Relaxed structures: Sr2HfTiO6

In Sr2HfTiO6, every Ti atom was replaced by Zr, Nb or Pb. Each began in the structure of Sr2HfTiO6, and the atoms and the lattice relaxed within its symmetry.

Sr2HfZrO6 (P4/mmm), unstable to distortion according to a learned potential, relaxed in PBEsol (VASP):
{"group": "P4/mmm", "cell": {"a": 5.819, "c": 4.114}, "sites": [["Hf", "1c", 0.5, 0.5, 0], ["O", "1b", 0, 0, 0.5], ["O", "1d", 0.5, 0.5, 0.5], ["O", "4j", 0.2512, 0.2512, 0], ["Sr", "2e", 0, 0.5, 0.5], ["Zr", "1a", 0, 0, 0]]}

Sr2HfNbO6 (P4/mmm), unstable to distortion according to a learned potential, relaxed in PBEsol (VASP):
{"group": "P4/mmm", "cell": {"a": 5.738, "c": 4.057}, "sites": [["Hf", "1c", 0.5, 0.5, 0], ["Nb", "1a", 0, 0, 0], ["O", "1b", 0, 0, 0.5], ["O", "1d", 0.5, 0.5, 0.5], ["O", "4j", 0.2471, 0.2471, 0], ["Sr", "2e", 0, 0.5, 0.5]]}

Sr2HfPbO6 (P4/mmm), unstable to distortion according to a learned potential, relaxed in PBEsol (VASP):
{"group": "P4/mmm", "cell": {"a": 5.872, "c": 4.167}, "sites": [["Hf", "1c", 0.5, 0.5, 0], ["O", "1b", 0, 0, 0.5], ["O", "1d", 0.5, 0.5, 0.5], ["O", "4j", 0.2555, 0.2555, 0], ["Pb", "1a", 0, 0, 0], ["Sr", "2e", 0, 0.5, 0.5]]}

Sr2HfZrO6 (P4/mmm), held on the lattice of Sr2HfTiO6, relaxed in PBEsol (VASP):
{"group": "P4/mmm", "cell": {"a": 5.64, "c": 4.019}, "sites": [["Hf", "1c", 0.5, 0.5, 0], ["O", "1b", 0, 0, 0.5], ["O", "1d", 0.5, 0.5, 0.5], ["O", "4j", 0.2511, 0.2511, 0], ["Sr", "2e", 0, 0.5, 0.5], ["Zr", "1a", 0, 0, 0]]}
